Crystal record: Sc3Ga5BAl3N12 (P31m)

This crystal was modelled from ScGa2AlN4 (P3m1; itself made from AlN by substitution) by replacing 16.7% of the Ga by B in an ordered pattern.

r2SCAN: meta-GGA DFT (our DFT code), gave the structure
HSE06: hybrid DFT (VASP), at the r2SCAN geometry
PBEsol: plane-wave DFT (our DFT code), relaxed for itself

Computing times, on virtual CPUs of a shared Intel Xeon (Granite Rapids) server
Method | k-points | One run
r2SCAN (our DFT code) | 4×4×2 | 95 s on 1 CPU
r2SCAN (VASP) | 4×4×2 | not given
PBEsol (our DFT code) | 4×4×2 | 57 s on 1 CPU
HSE06 (VASP) | 2×2×1 | not given
One run is the wall time to compute the 24-atom cell from scratch, at fixed geometry with those k-points, plus any analysis of its bands, orbitals and charges, which differs between methods.

data_Sc3Ga5BAl3N12
_symmetry_space_group_name_H-M 'P31m'
_symmetry_Int_Tables_number 157
_cell_length_a 5.518
_cell_length_b 5.518
_cell_length_c 10.31
_cell_angle_alpha 90
_cell_angle_beta 90
_cell_angle_gamma 120
loop_
_atom_site_label
_atom_site_fract_x
_atom_site_fract_y
_atom_site_fract_z
N1 0 0 0.4275
N2 0.3333 0.6667 0.4475
N3 0 0.7149 0.2128
N4 0 0 0.9241
N5 0.3333 0.6667 0.9294
N6 0 0.6684 0.6774
Al1 0 0.6703 0.4931
Sc1 0 0.672 0.0051
B1 0 0 0.2699
Ga1 0.3333 0.6667 0.2614
Ga2 0 0 0.7389
Ga3 0.3333 0.6667 0.7391

Band gap (eV): r2SCAN gives 2.73, HSE06 gives 3.55, PBEsol gives 2.30
Formation energy (eV/atom): r2SCAN gives −1.107, PBEsol gives −1.016
Volume per atom (Å³): r2SCAN gives 11.33, PBEsol gives 11.28
Bulk modulus (GPa): PBEsol gives 182
Harmonic-mean electron mass (m_e): r2SCAN gives 0.275, PBEsol gives 0.266
Harmonic-mean hole mass (m_e): r2SCAN gives 0.75, PBEsol gives 0.78

In r2SCAN the gap is nearly direct in this ordered cell; the valence edge is mainly N p; the conduction edge is mainly N s and Ga s.

At 0 K, PBEsol finds no imaginary vibration at the zone centre.